Relaxed structures: Ba2CoMoO6

Hydrostatic pressure was applied to Ba2CoMoO6. The atoms and the lattice relaxed at each pressure.

Ba2CoMoO6 (Fm-3m), spin-polarized, relaxed in vdW-DF2 (SIESTA):
{"group": "Fm-3m", "cell": {"a": 8.294}, "sites": [["Ba", "8c", 0.25, 0.25, 0.25], ["Co", "4a", 0, 0, 0], ["Mo", "4b", 0, 0, 0.5], ["O", "24e", 0, 0, 0.2604]]}

Ba2CoMoO6 (Fm-3m), at 5 GPa, spin-polarized, relaxed in r2SCAN (VASP):
{"group": "Fm-3m", "cell": {"a": 7.972}, "sites": [["Ba", "8c", 0.25, 0.25, 0.25], ["Co", "4a", 0, 0, 0], ["Mo", "4b", 0, 0, 0.5], ["O", "24e", 0, 0, 0.2582]]}

Ba2CoMoO6 (Fm-3m), at 5 GPa, spin-polarized, relaxed in PBEsol (GPAW):
{"group": "Fm-3m", "cell": {"a": 7.923}, "sites": [["Ba", "8c", 0.25, 0.25, 0.25], ["Co", "4a", 0, 0, 0], ["Mo", "4b", 0, 0, 0.5], ["O", "24e", 0, 0, 0.2572]]}

Ba2CoMoO6 (Fm-3m), at 5 GPa, spin-polarized, relaxed in vdW-DF2 (SIESTA):
{"group": "Fm-3m", "cell": {"a": 8.19}, "sites": [["Ba", "8c", 0.25, 0.25, 0.25], ["Co", "4a", 0, 0, 0], ["Mo", "4b", 0, 0, 0.5], ["O", "24e", 0, 0, 0.2589]]}

Ba2CoMoO6 (Fm-3m), at 10 GPa, spin-polarized, relaxed in r2SCAN (VASP):
{"group": "Fm-3m", "cell": {"a": 7.9}, "sites": [["Ba", "8c", 0.25, 0.25, 0.25], ["Co", "4a", 0, 0, 0], ["Mo", "4b", 0, 0, 0.5], ["O", "24e", 0, 0, 0.257]]}

Ba2CoMoO6 (Fm-3m), at 10 GPa, spin-polarized, relaxed in PBEsol (GPAW):
{"group": "Fm-3m", "cell": {"a": 7.853}, "sites": [["Ba", "8c", 0.25, 0.25, 0.25], ["Co", "4a", 0, 0, 0], ["Mo", "4b", 0, 0, 0.5], ["O", "24e", 0, 0, 0.2562]]}

Ba2CoMoO6 (Fm-3m), at 10 GPa, spin-polarized, relaxed in vdW-DF2 (SIESTA):
{"group": "Fm-3m", "cell": {"a": 8.103}, "sites": [["Ba", "8c", 0.25, 0.25, 0.25], ["Co", "4a", 0, 0, 0], ["Mo", "4b", 0, 0, 0.5], ["O", "24e", 0, 0, 0.2577]]}
